Relaxed structures from a DFT study of Si on P's site in GaP (F-43m)

They can include metastable forms, forms that only their symmetry keeps from distorting, and reference structures, such as a clean host or a free molecule. Many lattices were held, and may come from another functional.

A supercell with the defect (32 Ga, 31 P and 1 Si atoms, charge -1), relaxed in r2SCAN:
64
Lattice="0 10.9335 0 -10.9335 0 0 0 0 10.9335" pbc="T T T"
Ga -10.924 0.01 0.011
Ga -5.476 0 0.001
Ga -8.211 2.722 0.011
Ga -2.725 2.732 0.001
Ga -5.463 5.47 0.006
Ga 0 5.457 0.001
Ga -8.201 8.209 0.001
Ga -2.738 8.196 0.006
Si -9.566 1.367 1.366
P -4.099 1.367 1.366
P -6.823 4.111 1.355
P -1.376 4.111 1.377
P -9.566 6.834 1.366
P -4.099 6.834 1.366
P -6.823 9.557 1.377
P -1.376 9.557 1.356
Ga -8.211 0.01 2.723
Ga -2.725 0 2.734
Ga -10.924 2.722 2.723
Ga -5.476 2.732 2.734
Ga -8.201 5.457 2.734
Ga -2.738 5.47 2.729
Ga -5.464 8.196 2.729
Ga 0 8.208 2.734
P -6.823 1.357 4.11
P -1.376 1.378 4.11
P -9.577 4.111 4.11
P -4.099 4.1 4.099
P -6.833 6.834 4.099
P -1.366 6.834 4.099
P -9.556 9.557 4.11
P -4.099 9.568 4.099
Ga -5.464 0.005 5.471
Ga 0 0 5.458
Ga -8.201 2.732 5.458
Ga -2.738 2.728 5.471
Ga -10.929 5.47 5.471
Ga -5.469 5.464 5.465
Ga -8.206 8.196 5.471
Ga -2.732 8.201 5.465
P -9.566 1.367 6.833
P -4.099 1.367 6.833
P -6.833 4.1 6.833
P -1.366 4.1 6.833
P -9.566 6.834 6.833
P -4.099 6.834 6.833
P -6.833 9.568 6.833
P -1.366 9.568 6.833
Ga -8.201 0 8.21
Ga -2.738 0.005 8.197
Ga -5.464 2.728 8.197
Ga 0 2.732 8.21
Ga -8.206 5.47 8.197
Ga -2.732 5.464 8.203
Ga -10.929 8.196 8.197
Ga -5.469 8.201 8.203
P -6.823 1.378 9.556
P -1.376 1.357 9.556
P -9.556 4.111 9.556
P -4.099 4.1 9.566
P -6.833 6.834 9.566
P -1.366 6.834 9.566
P -9.577 9.557 9.556
P -4.099 9.568 9.566

A supercell with the defect (108 Ga, 107 P and 1 Si atoms, charge -1), relaxed in r2SCAN:
216
Lattice="0 16.4002 0 -16.4002 0 0 0 0 16.4002" pbc="T T T"
Ga -16.391 0.01 0.008
Ga -10.947 0 0
Ga -5.462 0.001 0.001
Ga -13.677 2.723 0.01
Ga -8.205 2.732 0.001
Ga -2.72 2.733 0
Ga -10.928 5.473 0.008
Ga -5.467 5.466 -0.001
Ga 0 5.453 0
Ga -13.668 8.196 0.002
Ga -8.198 8.203 0
Ga -2.733 8.2 -0.001
Ga -10.934 10.933 -0.001
Ga -5.47 10.931 0
Ga 0.001 10.938 0.001
Ga -13.667 13.68 0
Ga -8.2 13.667 -0.001
Ga -2.74 13.661 0.007
Si -15.035 1.365 1.368
P -9.572 1.366 1.367
P -4.095 1.367 1.366
P -12.288 4.112 1.356
P -6.834 4.099 1.367
P -1.38 4.113 1.378
P -15.034 6.828 1.367
P -9.559 6.842 1.368
P -4.109 6.842 1.366
P -12.301 9.567 1.367
P -6.833 9.567 1.367
P -1.366 9.567 1.367
P -15.033 12.305 1.366
P -9.558 12.291 1.366
P -4.108 12.292 1.367
P -12.287 15.02 1.378
P -6.833 15.034 1.367
P -1.379 15.022 1.354
Ga -13.674 0.01 2.724
Ga -8.204 0.001 2.732
Ga -2.719 0.001 2.733
Ga -16.39 2.726 2.724
Ga -10.947 2.733 2.734
Ga -5.462 2.732 2.732
Ga -13.667 5.453 2.734
Ga -8.201 5.466 2.734
Ga -2.74 5.474 2.727
Ga -10.934 8.2 2.734
Ga -5.47 8.203 2.734
Ga 0.001 8.196 2.732
Ga -13.668 10.938 2.732
Ga -8.197 10.931 2.734
Ga -2.732 10.934 2.734
Ga -10.926 13.66 2.727
Ga -5.466 13.668 2.734
Ga 0.001 13.681 2.733
P -12.287 1.355 4.114
P -6.833 1.367 4.099
P -1.379 1.379 4.112
P -15.045 4.113 4.114
P -9.567 4.099 4.099
P -4.101 4.102 4.102
P -12.301 6.833 4.099
P -6.833 6.834 4.101
P -1.368 6.834 4.102
P -15.033 9.567 4.099
P -9.566 9.567 4.101
P -4.1 9.567 4.101
P -12.298 12.3 4.102
P -6.833 12.3 4.101
P -1.365 12.301 4.098
P -15.021 15.022 4.112
P -9.566 15.032 4.102
P -4.099 15.035 4.098
Ga -10.926 0.007 5.474
Ga -5.466 -0.001 5.466
Ga 0.001 0.001 5.452
Ga -13.667 2.733 5.453
Ga -8.2 2.734 5.466
Ga -2.74 2.726 5.473
Ga -16.393 5.474 5.474
Ga -10.935 5.465 5.465
Ga -5.466 5.466 5.466
Ga -13.666 8.2 5.466
Ga -8.201 8.2 5.467
Ga -2.732 8.2 5.466
Ga -10.934 10.934 5.466
Ga -5.466 10.934 5.467
Ga -0.001 10.934 5.466
Ga -13.674 13.661 5.473
Ga -8.2 13.668 5.466
Ga -2.731 13.669 5.465
P -15.033 1.367 6.829
P -9.558 1.368 6.842
P -4.108 1.366 6.842
P -12.301 4.099 6.833
P -6.833 4.101 6.834
P -1.368 4.102 6.834
P -15.033 6.842 6.842
P -9.567 6.833 6.833
P -4.1 6.834 6.833
P -12.299 9.567 6.834
P -6.833 9.567 6.834
P -1.368 9.567 6.834
P -15.034 12.292 6.842
P -9.566 12.3 6.833
P -4.099 12.301 6.833
P -12.298 15.032 6.834
P -6.833 15.033 6.834
P -1.365 15.035 6.832
Ga -13.668 0.001 8.196
Ga -8.197 0 8.203
Ga -2.732 -0.001 8.199
Ga -10.934 2.734 8.2
Ga -5.47 2.733 8.203
Ga 0.001 2.732 8.196
Ga -13.666 5.466 8.2
Ga -8.201 5.467 8.2
Ga -2.732 5.466 8.199
Ga -10.934 8.199 8.2
Ga -5.466 8.2 8.2
Ga 0 8.203 8.203
Ga -13.667 10.931 8.203
Ga -8.201 10.934 8.2
Ga -2.733 10.934 8.199
Ga -10.934 13.668 8.199
Ga -5.466 13.667 8.199
Ga -0.001 13.668 8.199
P -12.301 1.367 9.567
P -6.833 1.367 9.567
P -1.366 1.367 9.567
P -15.034 4.099 9.567
P -9.566 4.101 9.567
P -4.101 4.101 9.567
P -12.299 6.834 9.567
P -6.833 6.834 9.567
P -1.368 6.834 9.567
P -15.033 9.567 9.567
P -9.567 9.567 9.567
P -4.1 9.567 9.567
P -12.299 12.299 9.567
P -6.833 12.3 9.567
P -1.368 12.3 9.566
P -15.033 15.034 9.567
P -9.566 15.032 9.567
P -4.1 15.033 9.566
Ga -10.934 -0.001 10.934
Ga -5.47 0 10.93
Ga 0.001 0.001 10.937
Ga -13.668 2.732 10.938
Ga -8.198 2.733 10.931
Ga -2.733 2.734 10.934
Ga -10.935 5.465 10.935
Ga -5.466 5.467 10.934
Ga -0.001 5.466 10.934
Ga -13.667 8.203 10.931
Ga -8.201 8.199 10.934
Ga -2.734 8.2 10.934
Ga -10.934 10.934 10.934
Ga -5.466 10.934 10.934
Ga 0 10.931 10.93
Ga -13.666 13.667 10.934
Ga -8.201 13.667 10.934
Ga -2.732 13.668 10.934
P -15.034 1.366 12.305
P -9.559 1.366 12.292
P -4.109 1.368 12.291
P -12.299 4.101 12.3
P -6.834 4.101 12.3
P -1.366 4.099 12.301
P -15.034 6.842 12.292
P -9.567 6.833 12.3
P -4.1 6.833 12.3
P -12.299 9.566 12.3
P -6.833 9.567 12.3
P -1.368 9.567 12.299
P -15.033 12.291 12.291
P -9.567 12.3 12.3
P -4.1 12.3 12.3
P -12.301 15.034 12.301
P -6.833 15.032 12.299
P -1.368 15.032 12.299
Ga -13.667 0 13.68
Ga -8.201 -0.001 13.667
Ga -2.74 0.007 13.66
Ga -10.928 2.726 13.661
Ga -5.467 2.734 13.667
Ga 0 2.733 13.68
Ga -13.674 5.473 13.661
Ga -8.201 5.465 13.668
Ga -2.732 5.465 13.668
Ga -10.935 8.199 13.668
Ga -5.466 8.199 13.667
Ga -0.001 8.2 13.667
Ga -13.666 10.933 13.667
Ga -8.201 10.934 13.667
Ga -2.732 10.934 13.668
Ga -16.393 13.66 13.66
Ga -10.935 13.668 13.668
Ga -5.466 13.668 13.668
P -12.288 1.377 15.022
P -6.834 1.367 15.034
P -1.38 1.355 15.02
P -15.023 4.112 15.022
P -9.567 4.101 15.032
P -4.1 4.099 15.035
P -12.299 6.833 15.032
P -6.834 6.834 15.032
P -1.366 6.833 15.035
P -15.034 9.567 15.034
P -9.566 9.566 15.032
P -4.101 9.567 15.032
P -12.301 12.3 15.035
P -6.833 12.299 15.032
P -1.368 12.3 15.032
P -15.045 15.02 15.02
P -9.567 15.034 15.035
P -4.101 15.032 15.032

A supercell with the defect (32 Ga, 31 P and 1 Si atoms, charge -1), relaxed in HSE06 with r2SCAN's correction to the forces for the k-mesh:
64
Lattice="0 10.9251 0 -10.9251 0 0 0 0 10.9251" pbc="T T T"
Ga -10.916 0.009 0.01
Ga -5.472 0 0.001
Ga -8.203 2.722 0.01
Ga -2.722 2.73 0.001
Ga -5.459 5.466 0.005
Ga 0 5.453 0.001
Ga -8.195 8.203 0.001
Ga -2.736 8.189 0.005
Si -9.559 1.366 1.365
P -4.096 1.366 1.365
P -6.817 4.108 1.355
P -1.375 4.108 1.376
P -9.559 6.829 1.365
P -4.096 6.829 1.365
P -6.817 9.55 1.376
P -1.376 9.549 1.355
Ga -8.204 0.009 2.722
Ga -2.723 0 2.731
Ga -10.916 2.721 2.722
Ga -5.472 2.73 2.731
Ga -8.195 5.453 2.731
Ga -2.736 5.466 2.727
Ga -5.459 8.189 2.727
Ga 0 8.202 2.731
P -6.817 1.356 4.107
P -1.376 1.376 4.107
P -9.57 4.108 4.107
P -4.097 4.097 4.096
P -6.828 6.828 4.096
P -1.365 6.829 4.096
P -9.549 9.549 4.107
P -4.097 9.56 4.096
Ga -5.459 0.004 5.467
Ga 0 0 5.454
Ga -8.195 2.73 5.454
Ga -2.736 2.726 5.467
Ga -10.921 5.466 5.467
Ga -5.465 5.46 5.461
Ga -8.199 8.189 5.467
Ga -2.73 8.195 5.461
P -9.559 1.366 6.828
P -4.096 1.366 6.828
P -6.828 4.097 6.827
P -1.365 4.097 6.828
P -9.559 6.829 6.828
P -4.097 6.828 6.828
P -6.828 9.56 6.828
P -1.365 9.56 6.828
Ga -8.195 0 8.203
Ga -2.736 0.004 8.19
Ga -5.459 2.726 8.19
Ga 0 2.73 8.203
Ga -8.199 5.466 8.19
Ga -2.73 5.46 8.196
Ga -10.921 8.189 8.19
Ga -5.465 8.195 8.196
P -6.817 1.377 9.548
P -1.375 1.356 9.549
P -9.548 4.108 9.548
P -9.57 9.55 9.549
P -4.096 4.097 9.559
P -6.828 6.829 9.559
P -1.365 6.828 9.559
P -4.097 9.56 9.559

A supercell with the defect (32 Ga, 31 P and 1 Si atoms, charge -1), relaxed in PBEsol with r2SCAN's correction to the forces for the k-mesh:
64
Lattice="0 10.9486 0 -10.9486 0 0 0 0 10.9486" pbc="T T T"
Ga -10.939 0.009 0.01
Ga -5.485 0 0.001
Ga -8.222 2.727 0.011
Ga -2.729 2.736 0.001
Ga -5.471 5.478 0.006
Ga 0 5.464 0.001
Ga -8.213 8.22 0.001
Ga -2.742 8.207 0.006
Si -9.58 1.369 1.368
P -4.105 1.369 1.368
P -6.833 4.116 1.357
P -1.378 4.116 1.379
P -9.579 6.843 1.368
P -4.105 6.843 1.368
P -6.833 9.571 1.379
P -1.377 9.572 1.356
Ga -8.221 0.009 2.728
Ga -2.728 0 2.737
Ga -10.939 2.727 2.728
Ga -5.485 2.736 2.738
Ga -8.213 5.464 2.738
Ga -2.742 5.478 2.733
Ga -5.471 8.207 2.733
Ga 0 8.221 2.737
P -6.833 1.358 4.115
P -1.377 1.381 4.114
P -9.591 4.116 4.115
P -4.105 4.106 4.104
P -6.843 6.844 4.104
P -1.367 6.844 4.104
P -9.568 9.572 4.114
P -4.105 9.582 4.104
Ga -5.471 0.004 5.479
Ga 0 0 5.465
Ga -8.213 2.736 5.466
Ga -2.742 2.732 5.479
Ga -10.945 5.478 5.479
Ga -5.477 5.471 5.473
Ga -8.217 8.207 5.479
Ga -2.736 8.213 5.473
P -9.58 1.369 6.842
P -4.105 1.369 6.842
P -6.843 4.106 6.842
P -1.367 4.106 6.842
P -9.579 6.843 6.842
P -4.105 6.844 6.842
P -6.843 9.581 6.842
P -1.367 9.582 6.842
Ga -8.213 0 8.222
Ga -2.742 0.004 8.208
Ga -5.471 2.732 8.208
Ga 0 2.736 8.222
Ga -8.217 5.478 8.208
Ga -2.736 5.471 8.214
Ga -10.945 8.207 8.208
Ga -5.477 8.213 8.214
P -6.833 1.381 9.57
P -1.378 1.358 9.57
P -9.568 4.116 9.57
P -4.105 4.106 9.58
P -6.843 6.843 9.58
P -1.367 6.844 9.58
P -9.591 9.571 9.57
P -4.105 9.581 9.58
